Relaxed structures: InGa2Al2As5

The amount of Sn in InGa2Al2As5 was varied, by putting it in place of one Ga atom (site 1 of 2) in cells of 30 and 20 atoms. In each cell the atoms and the lattice relaxed.

Sn substituting for Ga (site 1 of 2) in InGa2Al2As5 (R3m), 16.7% Sn, relaxed in PBEsol (VASP):
30
Lattice="-6.1579 -3.5553 0.002 6.1575 -3.5546 -0.001 2.0485 1.1827 16.6909" pbc="T T T"
Al -2.072 -3.538 0.006
Al 2.077 -3.541 0.004
Al 0.005 -0.025 0.005
As 0.003 -4.738 0.686
As 4.108 -4.736 0.809
As 2.057 -1.184 0.809
Sn -0.005 -4.743 3.337
Ga 4.102 -4.739 3.265
Ga 2.052 -1.188 3.265
As -3.964 -2.454 4.151
As 3.956 -2.456 4.157
As -0.002 -2.206 4.15
Ga -4.09 -2.382 6.623
Ga -0.002 -2.351 6.622
Ga 4.087 -2.38 6.626
As -2.042 -3.562 7.376
As 2.038 -3.563 7.368
As 6.157 -3.541 7.374
In -2.05 -3.562 10.014
In 2.037 -3.564 10.004
In 6.152 -3.549 10.012
As -0.004 -4.742 11.035
As 4.097 -4.741 11.009
As 2.048 -1.191 11.009
Al 0.002 -4.739 13.478
Al 4.099 -4.739 13.457
Al 2.051 -1.191 13.457
As -4.104 -2.379 14.238
As -0.007 -2.364 14.237
As 4.106 -2.369 14.236

Sn substituting for Ga (site 1 of 2) in InGa2Al2As5 (R3m), 25% Sn, spin-polarized, relaxed in PBEsol (VASP):
20
Lattice="4.0989 0 0 -2.0495 -3.5498 0 2.0495 1.1833 -33.9235" pbc="T T T"
As 4.099 0 -33.41
Sn 4.099 0 -30.637
As 2.049 -1.183 -29.424
Ga 2.049 -1.183 -26.914
As 0 -2.367 -26.192
In 0 -2.367 -23.541
As 4.099 0 -22.533
Al 4.099 0 -20.081
As 2.049 -1.183 -19.309
Al 2.049 -1.183 -16.84
As 0 -2.367 -16.067
Ga 0 -2.367 -13.602
As 4.099 0 -12.823
Ga 4.099 0 -10.368
As 2.049 -1.183 -9.592
In 2.049 -1.183 -6.966
As 0 -2.367 -5.948
Al 0 -2.367 -3.508
As 4.099 0 -2.725
Al 4.099 0 -0.272
